Relaxed structures: La2Au3Al4Ge

In La2Au3Al4Ge, every Au atom was replaced by Cu or Ag. Each began in the structure of La2Au3Al4Ge, and the atoms and the lattice relaxed within its symmetry.

La2Cu3Al4Ge (P-4m2), relaxed in PBEsol:
{"group": "P-4m2", "cell": {"a": 4.274, "c": 10.128}, "sites": [["Al", "1c", 0.5, 0.5, 0.5], ["Al", "1d", 0, 0, 0.5], ["Al", "2g", 0, 0.5, 0.8624], ["Cu", "1a", 0, 0, 0], ["Cu", "2g", 0, 0.5, 0.6254], ["Ge", "1b", 0.5, 0.5, 0], ["La", "2g", 0, 0.5, 0.2492]]}

La2Ag3Al4Ge (P-4m2), relaxed in PBEsol:
{"group": "P-4m2", "cell": {"a": 4.422, "c": 10.504}, "sites": [["Ag", "1a", 0, 0, 0], ["Ag", "2g", 0, 0.5, 0.6295], ["Al", "1c", 0.5, 0.5, 0.5], ["Al", "1d", 0, 0, 0.5], ["Al", "2g", 0, 0.5, 0.8671], ["Ge", "1b", 0.5, 0.5, 0], ["La", "2g", 0, 0.5, 0.2468]]}

La2Cu3Al4Ge (P-4m2), held on the lattice of La2Au3Al4Ge, relaxed in r2SCAN:
{"group": "P-4m2", "cell": {"a": 4.461, "c": 10.394}, "sites": [["Al", "1c", 0.5, 0.5, 0.5], ["Al", "1d", 0, 0, 0.5], ["Al", "2g", 0, 0.5, 0.8651], ["Cu", "1a", 0, 0, 0], ["Cu", "2g", 0, 0.5, 0.6245], ["Ge", "1b", 0.5, 0.5, 0], ["La", "2g", 0, 0.5, 0.2483]]}

La2Cu3Al4Ge (P-4m2), held on the lattice of La2Au3Al4Ge, relaxed in PBEsol:
{"group": "P-4m2", "cell": {"a": 4.432, "c": 10.31}, "sites": [["Al", "1c", 0.5, 0.5, 0.5], ["Al", "1d", 0, 0, 0.5], ["Al", "2g", 0, 0.5, 0.8637], ["Cu", "1a", 0, 0, 0], ["Cu", "2g", 0, 0.5, 0.624], ["Ge", "1b", 0.5, 0.5, 0], ["La", "2g", 0, 0.5, 0.248]]}
